Monoclinic CsRbThBaS4 from first principles

CsRbThBaS4 was derived from Rb2ThPbS4 (P2/m) by replacing 50% of the Rb by Cs in an ordered pattern, then replacing Pb by Ba.

We optimised the atoms and lattice with plane-wave HSE06 in our DFT code, keeping the symmetry. We then ran LDA+SOC (VASP) on the result. For comparison we relaxed it with r2SCAN (our DFT code) and r2SCAN+SOC (our DFT code).

Computing times, on virtual CPUs of a shared AMD EPYC server
Method | k-points | One run
HSE06 (our DFT code) | 4×6×3 | 63 s on 2 CPUs
r2SCAN (our DFT code) | 4×6×3 | 56 s on 1 CPU
LDA+SOC (VASP) | 4×6×3 | not given
r2SCAN+SOC (our DFT code) | 4×6×3 | 64 s on 2 CPUs
mBEEF (VASP) | 4×6×3 | not given
B1WC (VASP) | 2×3×2 | not given
One run is the wall time to compute the 8-atom cell from scratch, at fixed geometry with those k-points, plus any analysis of its bands, orbitals and charges, which differs between methods.

The formation energy's elemental references include the S8 molecule.

Monoclinic, P2/m (No. 10), with a = 7.778 Å, b = 4.360 Å, c = 8.180 Å, β = 107.4°
S 2m (0.270, 0, 0.700), 2n (0.298, 1/2, 0.309)
Cs 1a (0, 0, 0)
Rb 1e (1/2, 1/2, 0)
Ba 1f (0, 1/2, 1/2)
Th 1g (1/2, 0, 1/2)

Cs has 6 S at 3.61 to 3.68 Å; Rb has 6 S at 3.35 to 3.37 Å; Ba has 6 S at 3.13 to 3.16 Å.

At 0 K, HSE06 finds no imaginary vibration at the zone centre.

Band gap (eV): HSE06 gives 3.12, r2SCAN gives 2.61, r2SCAN+SOC gives 2.59, LDA+SOC gives 2.06
Formation energy (eV/atom): HSE06 gives −1.963, r2SCAN gives −2.090, r2SCAN+SOC gives −2.088
Volume per atom (Å³): HSE06 gives 33.08, r2SCAN gives 33.24, r2SCAN+SOC gives 33.21
Harmonic-mean electron mass (m_e): r2SCAN gives 0.668, r2SCAN+SOC gives 0.664
Highest TO phonon at Γ (cm⁻¹): HSE06 gives 284, r2SCAN gives 281

In HSE06 the gap is direct.